Computed properties of TaCu3 (Fm-3m)

TaCu3 was modelled from TaPd3 (I4/mmm) by replacing Pd by Cu.

r2SCAN: meta-GGA DFT (our DFT code), gave the structure
HSE06: hybrid DFT (our DFT code), relaxed for itself
PBEsol: plane-wave DFT (our DFT code), relaxed for itself
PET-OMAD-S: machine-learned potential, relaxed for itself

Computing times, on virtual CPUs of a shared AMD EPYC server
Method | k-points | One run
r2SCAN (our DFT code) | 12×12×12 | 57 s on 1 CPU
PBEsol (our DFT code) | 12×12×12 | 19 s on 1 CPU
mBEEF (VASP) | 12×12×12 | not given
r2SCAN+SOC (our DFT code) | 12×12×12 | 78 s on 2 CPUs
HSE06 (our DFT code) | 10×10×10 | 1.7 min on 6 CPUs
PET-OMAD-S | n/a | under 1 s on 1 CPU
One run is the wall time to compute the 4-atom cell from scratch, at fixed geometry with those k-points, plus any analysis of its bands, orbitals and charges, which differs between methods.

The cell's proportions changed by 45% as it relaxed. The Fermi velocity is from interpolated bands, which at times puts it 10 to 20% too low. HSE06 tends to make a metal's bands too wide and its moments too large, so a GGA is often nearer to measurement. The density of states is a broadened average over interpolated bands, and can be 20% or more from the value at the Fermi level itself.

data_TaCu3
_symmetry_space_group_name_H-M 'Fm-3m'
_symmetry_Int_Tables_number 225
_cell_length_a 5.927
_cell_length_b 5.927
_cell_length_c 5.927
_cell_angle_alpha 90
_cell_angle_beta 90
_cell_angle_gamma 90
loop_
_atom_site_label
_atom_site_fract_x
_atom_site_fract_y
_atom_site_fract_z
Cu1 0 0 0.5
Cu2 0.25 0.25 0.25
Ta1 0 0 0

At 0 K, PBEsol finds no imaginary vibration at the zone centre, though PET-OMAD-S finds it unstable, with imaginary vibration in a supercell of 32 atoms (down to 52i cm⁻¹). In r2SCAN it is unstable against its elements.

Property | r2SCAN | HSE06 | PBEsol | PET-OMAD-S
Formation energy (eV/atom) | 0.111 | 0.176 | 0.099 | 0.084
Volume per atom (Å³) | 13.01 | 13.23 | 12.87 | 12.88
Bulk modulus (GPa) | 193 | 176 | 195 | 176
Density of states at E_F (states/eV per atom) | 0.35 | 0.25 | 0.36 | n/a
Shear modulus (GPa) | 53 | 56 | 52 | 35
Highest phonon at Γ (cm⁻¹) | n/a | 219 | 223 | 219
Mean Fermi velocity (10⁵ m/s) | 4.7 | 5.7 | 4.5 | n/a

It has no band gap in r2SCAN, and the states at the Fermi level are mainly Ta d and Cu d. It has none in HSE06 either. The force field EAM has no result, as it relaxes the crystal to another structure.